Relaxed structures: VRh3

Biaxial strain was applied to VRh3 in the (001) plane. Positive strain is tensile. The atoms and the rest of the lattice relaxed, so that the only stress is the imposed one.

VRh3 (Pm-3m), relaxed in r2SCAN+rVV10 (VASP):
{"group": "Pm-3m", "cell": {"a": 3.77}, "sites": [["Rh", "3c", 0, 0.5, 0.5], ["V", "1a", 0, 0, 0]]}

VRh3 (Pm-3m), relaxed in MS-PBEl (VASP):
{"group": "Pm-3m", "cell": {"a": 3.772}, "sites": [["Rh", "3c", 0, 0.5, 0.5], ["V", "1a", 0, 0, 0]]}

VRh3 (Pm-3m), -1.6% biaxial strain in the (001) plane, relaxed in r2SCAN (VASP):
{"group": "P4/mmm", "cell": {"a": 3.718, "c": 3.832}, "sites": [["Rh", "1c", 0.5, 0.5, 0], ["Rh", "2e", 0, 0.5, 0.5], ["V", "1a", 0, 0, 0]]}

VRh3 (Pm-3m), -1.6% biaxial strain in the (001) plane, relaxed in PBEsol (VASP):
{"group": "P4/mmm", "cell": {"a": 3.695, "c": 3.808}, "sites": [["Rh", "1c", 0.5, 0.5, 0], ["Rh", "2e", 0, 0.5, 0.5], ["V", "1a", 0, 0, 0]]}

VRh3 (Pm-3m), -1.6% biaxial strain in the (001) plane, relaxed in r2SCAN+rVV10 (VASP):
{"group": "P4/mmm", "cell": {"a": 3.71, "c": 3.823}, "sites": [["Rh", "1c", 0.5, 0.5, 0], ["Rh", "2e", 0, 0.5, 0.5], ["V", "1a", 0, 0, 0]]}

VRh3 (Pm-3m), -1.6% biaxial strain in the (001) plane, relaxed in MS-PBEl (VASP):
{"group": "P4/mmm", "cell": {"a": 3.712, "c": 3.822}, "sites": [["Rh", "1c", 0.5, 0.5, 0], ["Rh", "2e", 0, 0.5, 0.5], ["V", "1a", 0, 0, 0]]}

VRh3 (Pm-3m), -1.6% biaxial strain in the (001) plane, relaxed in vdW-DF-C09 (SIESTA):
{"group": "P4/mmm", "cell": {"a": 3.703, "c": 3.819}, "sites": [["Rh", "1c", 0.5, 0.5, 0], ["Rh", "2e", 0, 0.5, 0.5], ["V", "1a", 0, 0, 0]]}

VRh3 (Pm-3m), -0.8% biaxial strain in the (001) plane, relaxed in r2SCAN (VASP):
{"group": "P4/mmm", "cell": {"a": 3.749, "c": 3.806}, "sites": [["Rh", "1c", 0.5, 0.5, 0], ["Rh", "2e", 0, 0.5, 0.5], ["V", "1a", 0, 0, 0]]}

VRh3 (Pm-3m), -0.8% biaxial strain in the (001) plane, relaxed in PBEsol (VASP):
{"group": "P4/mmm", "cell": {"a": 3.725, "c": 3.782}, "sites": [["Rh", "1c", 0.5, 0.5, 0], ["Rh", "2e", 0, 0.5, 0.5], ["V", "1a", 0, 0, 0]]}

VRh3 (Pm-3m), -0.8% biaxial strain in the (001) plane, relaxed in r2SCAN+rVV10 (VASP):
{"group": "P4/mmm", "cell": {"a": 3.74, "c": 3.797}, "sites": [["Rh", "1c", 0.5, 0.5, 0], ["Rh", "2e", 0, 0.5, 0.5], ["V", "1a", 0, 0, 0]]}

VRh3 (Pm-3m), -0.8% biaxial strain in the (001) plane, relaxed in MS-PBEl (VASP):
{"group": "P4/mmm", "cell": {"a": 3.742, "c": 3.796}, "sites": [["Rh", "1c", 0.5, 0.5, 0], ["Rh", "2e", 0, 0.5, 0.5], ["V", "1a", 0, 0, 0]]}

VRh3 (Pm-3m), -0.8% biaxial strain in the (001) plane, relaxed in vdW-DF-C09 (SIESTA):
{"group": "P4/mmm", "cell": {"a": 3.734, "c": 3.791}, "sites": [["Rh", "1c", 0.5, 0.5, 0], ["Rh", "2e", 0, 0.5, 0.5], ["V", "1a", 0, 0, 0]]}

VRh3 (Pm-3m), +0.8% biaxial strain in the (001) plane, relaxed in r2SCAN (VASP):
{"group": "P4/mmm", "cell": {"a": 3.809, "c": 3.752}, "sites": [["Rh", "1c", 0.5, 0.5, 0], ["Rh", "2e", 0, 0.5, 0.5], ["V", "1a", 0, 0, 0]]}

VRh3 (Pm-3m), +0.8% biaxial strain in the (001) plane, relaxed in PBEsol (VASP):
{"group": "P4/mmm", "cell": {"a": 3.786, "c": 3.729}, "sites": [["Rh", "1c", 0.5, 0.5, 0], ["Rh", "2e", 0, 0.5, 0.5], ["V", "1a", 0, 0, 0]]}

VRh3 (Pm-3m), +0.8% biaxial strain in the (001) plane, relaxed in r2SCAN+rVV10 (VASP):
{"group": "P4/mmm", "cell": {"a": 3.8, "c": 3.743}, "sites": [["Rh", "1c", 0.5, 0.5, 0], ["Rh", "2e", 0, 0.5, 0.5], ["V", "1a", 0, 0, 0]]}

VRh3 (Pm-3m), +0.8% biaxial strain in the (001) plane, relaxed in MS-PBEl (VASP):
{"group": "P4/mmm", "cell": {"a": 3.803, "c": 3.744}, "sites": [["Rh", "1c", 0.5, 0.5, 0], ["Rh", "2e", 0, 0.5, 0.5], ["V", "1a", 0, 0, 0]]}

VRh3 (Pm-3m), +0.8% biaxial strain in the (001) plane, relaxed in vdW-DF-C09 (SIESTA):
{"group": "P4/mmm", "cell": {"a": 3.794, "c": 3.737}, "sites": [["Rh", "1c", 0.5, 0.5, 0], ["Rh", "2e", 0, 0.5, 0.5], ["V", "1a", 0, 0, 0]]}

VRh3 (Pm-3m), +1.6% biaxial strain in the (001) plane, relaxed in r2SCAN (VASP):
{"group": "P4/mmm", "cell": {"a": 3.839, "c": 3.725}, "sites": [["Rh", "1c", 0.5, 0.5, 0], ["Rh", "2e", 0, 0.5, 0.5], ["V", "1a", 0, 0, 0]]}

VRh3 (Pm-3m), +1.6% biaxial strain in the (001) plane, relaxed in PBEsol (VASP):
{"group": "P4/mmm", "cell": {"a": 3.816, "c": 3.703}, "sites": [["Rh", "1c", 0.5, 0.5, 0], ["Rh", "2e", 0, 0.5, 0.5], ["V", "1a", 0, 0, 0]]}

VRh3 (Pm-3m), +1.6% biaxial strain in the (001) plane, relaxed in r2SCAN+rVV10 (VASP):
{"group": "P4/mmm", "cell": {"a": 3.83, "c": 3.717}, "sites": [["Rh", "1c", 0.5, 0.5, 0], ["Rh", "2e", 0, 0.5, 0.5], ["V", "1a", 0, 0, 0]]}

VRh3 (Pm-3m), +1.6% biaxial strain in the (001) plane, relaxed in MS-PBEl (VASP):
{"group": "P4/mmm", "cell": {"a": 3.833, "c": 3.717}, "sites": [["Rh", "1c", 0.5, 0.5, 0], ["Rh", "2e", 0, 0.5, 0.5], ["V", "1a", 0, 0, 0]]}

VRh3 (Pm-3m), +1.6% biaxial strain in the (001) plane, relaxed in vdW-DF-C09 (SIESTA):
{"group": "P4/mmm", "cell": {"a": 3.824, "c": 3.71}, "sites": [["Rh", "1c", 0.5, 0.5, 0], ["Rh", "2e", 0, 0.5, 0.5], ["V", "1a", 0, 0, 0]]}

VRh3 (Pm-3m), +1.6% biaxial strain in the (001) plane, other dimensions held, relaxed in r2SCAN (VASP):
{"group": "P4/mmm", "cell": {"a": 3.839, "c": 3.779}, "sites": [["Rh", "1c", 0.5, 0.5, 0], ["Rh", "2e", 0, 0.5, 0.5], ["V", "1a", 0, 0, 0]]}

VRh3 (Pm-3m), +1.6% biaxial strain in the (001) plane, other dimensions held, relaxed in PBEsol (VASP):
{"group": "P4/mmm", "cell": {"a": 3.816, "c": 3.756}, "sites": [["Rh", "1c", 0.5, 0.5, 0], ["Rh", "2e", 0, 0.5, 0.5], ["V", "1a", 0, 0, 0]]}

VRh3 (Pm-3m), +1.6% biaxial strain in the (001) plane, other dimensions held, relaxed in r2SCAN+rVV10 (VASP):
{"group": "P4/mmm", "cell": {"a": 3.83, "c": 3.77}, "sites": [["Rh", "1c", 0.5, 0.5, 0], ["Rh", "2e", 0, 0.5, 0.5], ["V", "1a", 0, 0, 0]]}

VRh3 (Pm-3m), +1.6% biaxial strain in the (001) plane, other dimensions held, relaxed in MS-PBEl (VASP):
{"group": "P4/mmm", "cell": {"a": 3.833, "c": 3.772}, "sites": [["Rh", "1c", 0.5, 0.5, 0], ["Rh", "2e", 0, 0.5, 0.5], ["V", "1a", 0, 0, 0]]}

VRh3 (Pm-3m), +1.6% biaxial strain in the (001) plane, other dimensions held, relaxed in vdW-DF-C09 (SIESTA):
{"group": "P4/mmm", "cell": {"a": 3.824, "c": 3.764}, "sites": [["Rh", "1c", 0.5, 0.5, 0], ["Rh", "2e", 0, 0.5, 0.5], ["V", "1a", 0, 0, 0]]}
